Relaxed structures: YPt

Films of YPt with (010) faces were cut to different thicknesses. Each has the bulk's composition, and bare surfaces. The in-plane lattice was held at the bulk's, and all atoms relaxed.

YPt (Pnma), relaxed in PBEsol (Quantum ESPRESSO):
{"group": "Pnma", "cell": {"a": 6.939, "b": 4.476, "c": 5.5}, "sites": [["Pt", "4c", 0.0423, 0.25, 0.1527], ["Y", "4c", 0.1818, 0.25, 0.6404]]}

YPt (Pnma), relaxed in PW91 (SIESTA):
{"group": "Pnma", "cell": {"a": 7.03, "b": 4.523, "c": 5.589}, "sites": [["Pt", "4c", 0.0431, 0.25, 0.1557], ["Y", "4c", 0.1823, 0.25, 0.6412]]}

The (010) surface of YPt (Pnma), 4.5 Å film, relaxed in PBEsol (Quantum ESPRESSO):
8
Lattice="5.5005 0 0 0 6.9394 0 0 0 15.238" pbc="T T F"
Y 0.831 2.111 6.571
Pt 3.753 3.197 6.635
Y 1.92 5.581 6.571
Pt 4.498 6.667 6.635
Pt 1.002 0.273 8.603
Pt 1.748 3.743 8.603
Y 3.581 1.358 8.667
Y 4.67 4.828 8.667

The (010) surface of YPt (Pnma), 4.5 Å film, relaxed in PW91 (SIESTA):
8
Lattice="5.5892 0 0 0 7.0296 0 0 0 15.238" pbc="T T F"
Y 0.84 2.146 6.596
Pt 3.822 3.228 6.593
Y 1.955 5.661 6.596
Pt 4.562 6.742 6.593
Pt 1.027 0.287 8.645
Y 3.634 1.369 8.642
Pt 1.767 3.802 8.645
Y 4.75 4.884 8.642

The (010) surface of YPt (Pnma), 6.7 Å film, relaxed in PBEsol (Quantum ESPRESSO):
12
Lattice="5.5005 0 0 0 6.9394 0 0 0 17.4759" pbc="T T F"
Y 0.736 2.186 6.607
Pt 3.536 3.185 6.609
Y 2.014 5.656 6.607
Pt 4.715 6.655 6.609
Pt 0.969 0.296 8.738
Y 3.563 1.284 8.738
Pt 1.782 3.766 8.738
Y 4.688 4.754 8.738
Y 0.736 2.186 10.869
Pt 3.536 3.185 10.867
Y 2.014 5.656 10.869
Pt 4.715 6.655 10.867

The (010) surface of YPt (Pnma), 6.7 Å film, relaxed in PW91 (SIESTA):
12
Lattice="5.5892 0 0 0 7.0296 0 0 0 17.4759" pbc="T T F"
Y 0.746 2.214 6.605
Pt 3.606 3.219 6.578
Y 2.048 5.729 6.605
Pt 4.778 6.734 6.578
Pt 0.997 0.313 8.738
Y 3.619 1.304 8.738
Pt 1.798 3.828 8.738
Y 4.765 4.819 8.738
Y 0.746 2.214 10.871
Pt 3.606 3.219 10.898
Y 2.048 5.729 10.871
Pt 4.778 6.734 10.898

The (010) surface of YPt (Pnma), 9.0 Å film, relaxed in PBEsol (Quantum ESPRESSO):
16
Lattice="5.5005 0 0 0 6.9394 0 0 0 19.7139" pbc="T T F"
Y 0.759 2.167 6.609
Pt 3.601 3.175 6.608
Y 1.992 5.637 6.609
Pt 4.65 6.644 6.608
Pt 0.892 0.285 8.728
Y 3.535 1.278 8.738
Pt 1.858 3.755 8.728
Y 4.715 4.748 8.738
Y 0.785 2.192 10.976
Pt 3.643 3.185 10.986
Y 1.965 5.661 10.976
Pt 4.608 6.655 10.986
Pt 0.851 0.295 13.106
Y 3.509 1.302 13.105
Pt 1.9 3.765 13.106
Y 4.742 4.772 13.105

The (010) surface of YPt (Pnma), 9.0 Å film, relaxed in PW91 (SIESTA):
16
Lattice="5.5892 0 0 0 7.0296 0 0 0 19.7139" pbc="T T F"
Y 0.774 2.191 6.599
Pt 3.675 3.207 6.565
Y 2.021 5.705 6.599
Pt 4.709 6.721 6.565
Pt 0.92 0.293 8.722
Y 3.593 1.293 8.717
Pt 1.875 3.808 8.722
Y 4.791 4.808 8.717
Y 0.798 2.222 10.997
Pt 3.715 3.222 10.992
Y 1.997 5.737 10.997
Pt 4.669 6.737 10.992
Pt 0.88 0.308 13.149
Y 3.568 1.324 13.115
Pt 1.914 3.823 13.149
Y 4.815 4.839 13.115
